Computed properties of In2Ga2N3Sb (Amm2)

This crystal was built from In2Ga2As3Sb (Amm2; itself made from GaAs by substitution) by replacing As by N.

Method
The geometry is from PBE (VASP, 520 eV cutoff) under symmetry constraints. Values from the machine-learned potential PET-OMAD-S follow a separate relaxation.

Computing times, on virtual CPUs of a shared server
Method | k-points | One run
PBE (VASP) | 9×5×5 | not given
r2SCAN (GPAW) | 9×5×5 | 4.6 min on 8 CPUs
HSE06 (VASP) | 5×3×3 | not given
PET-OMAD-S | n/a | under 1 s on 1 CPU
One run is the wall time to compute the 8-atom cell from scratch, at fixed geometry with those k-points, plus any analysis of its bands, orbitals and charges, which differs between methods.

A machine-learned potential finds that this structure, once disturbed, distorts and gains at least 94 meV per atom. The density of states is a broadened average over interpolated bands, and can be 20% or more from the value at the Fermi level itself.

Structure
Orthorhombic, Amm2 (No. 38), with a = 3.485 Å, b = 7.852 Å, c = 11.075 Å
Ga 2b (1/2, 0, 0.5458), 2b (1/2, 0, 0.9842)
N 4e (1/2, 0.278, 0.1196), 2a (0, 0, 0.8882)
In 4d (0, 0.292, 0.2376)
Sb 2a (0, 0, 0.3674)

Stability
At 0 K, PET-OMAD-S finds no imaginary vibration in a supercell of 16 atoms. In PBE it is unstable against its elements.

Properties
Property | Method and value
Formation energy (eV/atom) | PBE gives 0.270, PET-OMAD-S gives 0.176
Volume per atom (Å³) | PBE gives 18.94, PET-OMAD-S gives 17.33
Bulk modulus (GPa) | PET-OMAD-S gives 79
Density of states at E_F (states/eV per atom) | PBE gives 0.19

It has no band gap in PBE. The tight-binding model GFN1-xTB has no result, as it failed a test of convergence.